Relaxed structures: ZrGa2Al

One point defect at a time was put into ZrGa2Al: Ga-on-Al antisite; Zr-on-Al antisite; Zr vacancy. The perfect cell has 36 atoms. Its lattice was held, and the atoms relaxed.

A neutral Ga-on-Al antisite in ZrGa2Al (I-4m2), 36-atom cell, relaxed in r2SCAN:
{"group": "I-4m2", "cell": {"a": 11.662, "c": 9.139}, "sites": [["Al", "8g", 0.1667, 0.1667, 0], ["Al", "8i", 0, 0.333, 0.5004], ["Ga", "2a", 0, 0, 0], ["Ga", "2b", 0, 0, 0.5], ["Ga", "2d", 0, 0.5, 0.75], ["Ga", "8g", 0.1669, 0.1669, 0.5], ["Ga", "8h", 0.1665, 0.3335, 0.25], ["Ga", "8i", 0, 0.1674, 0.7554], ["Ga", "8i", 0, 0.3337, 0.0004], ["Zr", "2c", 0, 0.5, 0.25], ["Zr", "8h", 0.1669, 0.3331, 0.75], ["Zr", "8i", 0, 0.1661, 0.2508]]}

A neutral Ga-on-Al antisite in ZrGa2Al (I-4m2), 36-atom cell, relaxed in PBEsol:
{"group": "I-4m2", "cell": {"a": 11.605, "c": 9.073}, "sites": [["Al", "8h", 0.1666, 0.3334, 0.75], ["Al", "8i", 0, 0.1668, 0.2502], ["Ga", "2b", 0, 0, 0.5], ["Ga", "2c", 0, 0.5, 0.25], ["Ga", "2d", 0, 0.5, 0.75], ["Ga", "8g", 0.1665, 0.1665, 0], ["Ga", "8h", 0.1668, 0.3332, 0.25], ["Ga", "8i", 0, 0.1664, 0.7502], ["Ga", "8i", 0, 0.3327, 0.5033], ["Zr", "2a", 0, 0, 0], ["Zr", "8g", 0.1669, 0.1669, 0.5], ["Zr", "8i", 0, 0.3339, 0.0008]]}

A neutral Ga-on-Al antisite in ZrGa2Al (I-4m2), 36-atom cell, relaxed in r2SCAN+SOC:
{"group": "I-4m2", "cell": {"a": 11.663, "c": 9.138}, "sites": [["Al", "8g", 0.1667, 0.8333, 0.5], ["Al", "8i", 0, 0.333, 0.0004], ["Ga", "2a", 0, 0, 0], ["Ga", "2b", 0, 0, 0.5], ["Ga", "2c", 0, 0.5, 0.25], ["Ga", "8g", 0.1669, 0.1669, 0], ["Ga", "8h", 0.1665, 0.3335, 0.75], ["Ga", "8i", 0, 0.1674, 0.2553], ["Ga", "8i", 0, 0.3337, 0.5004], ["Zr", "2d", 0, 0.5, 0.75], ["Zr", "8h", 0.1669, 0.3331, 0.25], ["Zr", "8i", 0, 0.1661, 0.7508]]}

A neutral Zr-on-Al antisite in ZrGa2Al (I-4m2), 36-atom cell, relaxed in r2SCAN:
{"group": "I-4m2", "cell": {"a": 11.662, "c": 9.139}, "sites": [["Al", "8h", 0.1659, 0.3341, 0.25], ["Al", "8i", 0, 0.1691, 0.7506], ["Ga", "2a", 0, 0, 0], ["Ga", "2c", 0, 0.5, 0.25], ["Ga", "8g", 0.1674, 0.1674, 0.5], ["Ga", "8h", 0.1723, 0.3277, 0.75], ["Ga", "8i", 0, 0.1664, 0.2536], ["Ga", "8i", 0, 0.3344, 0.0052], ["Zr", "2b", 0, 0, 0.5], ["Zr", "2d", 0, 0.5, 0.75], ["Zr", "8g", 0.1653, 0.1653, 0], ["Zr", "8i", 0, 0.3311, 0.4968]]}

A neutral Zr-on-Al antisite in ZrGa2Al (I-4m2), 36-atom cell, relaxed in PBEsol:
{"group": "I-4m2", "cell": {"a": 11.605, "c": 9.073}, "sites": [["Al", "8h", 0.1658, 0.3342, 0.75], ["Al", "8i", 0, 0.1685, 0.2505], ["Ga", "2b", 0, 0, 0.5], ["Ga", "2d", 0, 0.5, 0.75], ["Ga", "8g", 0.1674, 0.1674, 0], ["Ga", "8h", 0.1719, 0.3281, 0.25], ["Ga", "8i", 0, 0.1665, 0.7535], ["Ga", "8i", 0, 0.3342, 0.5034], ["Zr", "2a", 0, 0, 0], ["Zr", "2c", 0, 0.5, 0.25], ["Zr", "8g", 0.1653, 0.1653, 0.5], ["Zr", "8i", 0, 0.3315, 0.9973]]}

A neutral Zr-on-Al antisite in ZrGa2Al (I-4m2), 36-atom cell, relaxed in r2SCAN+SOC:
{"group": "I-4m2", "cell": {"a": 11.663, "c": 9.138}, "sites": [["Al", "8h", 0.166, 0.334, 0.75], ["Al", "8i", 0, 0.169, 0.2506], ["Ga", "2b", 0, 0, 0.5], ["Ga", "2d", 0, 0.5, 0.75], ["Ga", "8g", 0.1674, 0.1674, 0], ["Ga", "8h", 0.1723, 0.3277, 0.25], ["Ga", "8i", 0, 0.1664, 0.7536], ["Ga", "8i", 0, 0.3344, 0.5051], ["Zr", "2a", 0, 0, 0], ["Zr", "2c", 0, 0.5, 0.25], ["Zr", "8g", 0.1653, 0.1653, 0.5], ["Zr", "8i", 0, 0.3312, 0.9968]]}

A neutral Zr vacancy in ZrGa2Al (I-4m2), 36-atom cell, relaxed in r2SCAN:
{"group": "I-4m2", "cell": {"a": 11.662, "c": 9.139}, "sites": [["Al", "2c", 0, 0.5, 0.25], ["Al", "8h", 0.1673, 0.3327, 0.75], ["Al", "8i", 0, 0.1689, 0.2493], ["Ga", "2b", 0, 0, 0.5], ["Ga", "2d", 0, 0.5, 0.75], ["Ga", "8g", 0.1506, 0.1506, 0], ["Ga", "8h", 0.1677, 0.3323, 0.25], ["Ga", "8i", 0, 0.1706, 0.7502], ["Ga", "8i", 0, 0.3335, 0.5001], ["Zr", "8g", 0.1679, 0.1679, 0.5], ["Zr", "8i", 0, 0.3335, 0.9998]]}

A neutral Zr vacancy in ZrGa2Al (I-4m2), 36-atom cell, relaxed in PBEsol:
{"group": "I-4m2", "cell": {"a": 11.605, "c": 9.073}, "sites": [["Al", "2c", 0, 0.5, 0.25], ["Al", "8h", 0.1673, 0.3327, 0.75], ["Al", "8i", 0, 0.1686, 0.2499], ["Ga", "2b", 0, 0, 0.5], ["Ga", "2d", 0, 0.5, 0.75], ["Ga", "8g", 0.1506, 0.1506, 0], ["Ga", "8h", 0.1677, 0.3323, 0.25], ["Ga", "8i", 0, 0.1706, 0.7494], ["Ga", "8i", 0, 0.3335, 0.5], ["Zr", "8g", 0.1681, 0.1681, 0.5], ["Zr", "8i", 0, 0.3337, 0.9998]]}

A neutral Zr vacancy in ZrGa2Al (I-4m2), 36-atom cell, relaxed in r2SCAN+SOC:
{"group": "I-4m2", "cell": {"a": 11.663, "c": 9.138}, "sites": [["Al", "2c", 0, 0.5, 0.25], ["Al", "8h", 0.1673, 0.3327, 0.75], ["Al", "8i", 0, 0.1689, 0.2493], ["Ga", "2b", 0, 0, 0.5], ["Ga", "2d", 0, 0.5, 0.75], ["Ga", "8g", 0.1506, 0.1506, 0], ["Ga", "8h", 0.1677, 0.3323, 0.25], ["Ga", "8i", 0, 0.1706, 0.7502], ["Ga", "8i", 0, 0.3335, 0.5002], ["Zr", "8g", 0.1679, 0.1679, 0.5], ["Zr", "8i", 0, 0.3335, 0.9998]]}
